Relaxed structures: HgZn4S5

In HgZn4S5, every Zn atom was replaced by Mg or Cd. Each began in the structure of HgZn4S5, and the atoms and the lattice relaxed within its symmetry.

HgZn4S5 (I-4), relaxed in optB88-vdW (SIESTA):
{"group": "I-4", "cell": {"a": 8.698, "c": 5.512}, "sites": [["Hg", "2a", 0, 0, 0], ["S", "2d", 0, 0.5, 0.75], ["S", "8g", 0.1081, 0.788, 0.2724], ["Zn", "8g", 0.0999, 0.3059, 0.4991]]}

HgMg4S5 (I-4), relaxed in PBEsol (VASP):
{"group": "I-4", "cell": {"a": 8.997, "c": 5.694}, "sites": [["Hg", "2a", 0, 0, 0], ["Mg", "8g", 0.0996, 0.3017, 0.5017], ["S", "2d", 0, 0.5, 0.75], ["S", "8g", 0.1036, 0.7932, 0.2596]]}

HgMg4S5 (I-4), relaxed in optB88-vdW (SIESTA):
{"group": "I-4", "cell": {"a": 9.066, "c": 5.757}, "sites": [["Hg", "2a", 0, 0, 0], ["Mg", "8g", 0.0995, 0.3019, 0.5009], ["S", "2d", 0, 0.5, 0.75], ["S", "8g", 0.1045, 0.7926, 0.2614]]}

HgCd4S5 (I-4), relaxed in HSE06 (VASP):
{"group": "I-4", "cell": {"a": 9.327, "c": 5.897}, "sites": [["Cd", "8g", 0.0999, 0.3002, 0.5006], ["Hg", "2a", 0, 0, 0], ["S", "2d", 0, 0.5, 0.75], ["S", "8g", 0.1005, 0.7989, 0.2513]]}

HgCd4S5 (I-4), relaxed in optB88-vdW (SIESTA):
{"group": "I-4", "cell": {"a": 9.311, "c": 5.892}, "sites": [["Cd", "8g", 0.1, 0.3005, 0.5002], ["Hg", "2a", 0, 0, 0], ["S", "2d", 0, 0.5, 0.75], ["S", "8g", 0.1008, 0.7987, 0.2523]]}
